Orthorhombic Fe5Pt6Pd from first principles

Fe5Pt6Pd was derived from Fe5Pt6Ni (Cmmm) by replacing Ni by Pd.

We optimised the atoms and lattice with plane-wave r2SCAN in VASP, keeping the symmetry. We then ran TM (VASP) on the result. For comparison we relaxed it with PBEsol (Quantum ESPRESSO) and the machine-learned potential PET-OMat-S.

Computing times, on virtual CPUs of a shared Intel Xeon server
Method | k-points | One run
r2SCAN (VASP) | 9×9×4 | not given
r2SCAN (GPAW) | 9×9×4 | 34 min on 8 CPUs
PBEsol (Quantum ESPRESSO) | 9×9×4 | not given
TM (VASP) | 9×9×4 | not given
PET-OMat-S | n/a | under 1 s on 1 CPU
PBEsol+DMFT (w2dynamics) | 10×10×4 | not given
One run is the wall time to compute the 12-atom cell from scratch, at fixed geometry with those k-points, plus any analysis of its bands, orbitals and charges, which differs between methods. DMFT's k-points and times are for primitive cells, which can have fewer atoms, and one run covers its bands and all the iterations of its loop.

r2SCAN tends to overstate a metal's moments. TM is Tao and Mo's meta-GGA, which comes from an expansion of the density matrix. The density of states is a broadened average over interpolated bands, and can be 20% or more from the value at the Fermi level itself. The spins were started parallel, and another order may lie lower.

data_Fe5Pt6Pd
_symmetry_space_group_name_H-M 'Cmmm'
_symmetry_Int_Tables_number 65
_cell_length_a 3.882
_cell_length_b 11.73
_cell_length_c 7.481
_cell_angle_alpha 90
_cell_angle_beta 90
_cell_angle_gamma 90
loop_
_atom_site_label
_atom_site_fract_x
_atom_site_fract_y
_atom_site_fract_z
Fe1 0 0 0
Fe2 0 0.3262 0
Fe3 0 0.3386 0.5
Pd1 0 0 0.5
Pt1 0 0.5 0.2354
Pt2 0 0.168 0.2515

Property | Method and value
Formation energy (eV/atom) | r2SCAN gives −0.315, PBEsol gives −0.203, PET-OMat-S gives −0.223
Spin moment per atom (μB) | r2SCAN gives 1.60, PBEsol gives 1.43, TM gives 1.50
Volume per atom (Å³) | r2SCAN gives 14.19, PBEsol gives 13.67, PET-OMat-S gives 14.27
Bulk modulus (GPa) | PET-OMat-S gives 185
Density of states within 0.4 eV of E_F (states/eV per atom) | r2SCAN gives 0.64, PBEsol gives 0.83, TM gives 0.76

It has no band gap in r2SCAN, and the states at the Fermi level are mainly Fe d and Pt d. Dynamical mean-field theory (PBEsol+DMFT in w2dynamics; U = 6.6 eV and J = 0.82 eV on Fe d; U = 5.1 eV and J = 0.7 eV on Pd d) describes the paramagnet at 600 K. Such results depend on U and J. The paramagnet is a bad metal, in which d electrons of Fe scatter too strongly to form quasiparticles, so it has no mass enhancement. It has unscreened d moments of up to 2.8 μB.

At 0 K, PET-OMat-S finds no imaginary vibration in a supercell of 48 atoms.